Relaxed structures: La2AuZn

Films of La2AuZn with (110) faces were cut to different thicknesses. Each has the bulk's composition, and bare surfaces. The in-plane lattice was held at the bulk's, and all atoms relaxed.

The (110) surface of La2AuZn (P4/mmm), 5.4 Å film, relaxed in PBE (VASP):
8
Lattice="7.471 0 0 0 5.3656 0 0 0 15.6828" pbc="T T F"
La 1.902 2.683 6.423
La 5.569 2.683 6.423
Zn 0 0 6.803
Au 3.736 0 6.848
Au 3.736 2.683 8.835
Zn 0 2.683 8.88
La 1.902 0 9.26
La 5.569 0 9.26

The (110) surface of La2AuZn (P4/mmm), 8.0 Å film, relaxed in PBE (VASP):
12
Lattice="7.471 0 0 0 5.3656 0 0 0 18.3656" pbc="T T F"
La 1.867 2.683 6.546
La 5.604 2.683 6.546
Zn 0 0 6.566
Au 3.736 0 6.733
La 1.854 0 9.183
La 5.617 0 9.183
Zn 0 2.683 9.183
Au 3.736 2.683 9.183
Au 3.736 0 11.632
Zn 0 0 11.8
La 1.867 2.683 11.82
La 5.604 2.683 11.82

The (110) surface of La2AuZn (P4/mmm), 10.7 Å film, relaxed in PBE (VASP):
16
Lattice="7.471 0 0 0 5.3656 0 0 0 21.0484" pbc="T T F"
La 1.895 2.683 6.509
La 5.576 2.683 6.509
Zn 0 0 6.683
Au 3.736 0 6.769
Zn 0 2.683 9.046
Au 3.736 2.683 8.987
La 1.86 0 9.294
La 5.611 0 9.294
La 1.86 2.683 11.755
La 5.611 2.683 11.755
Zn 0 0 12.002
Au 3.736 0 12.061
Au 3.736 2.683 14.28
Zn 0 2.683 14.365
La 1.895 0 14.539
La 5.576 0 14.539
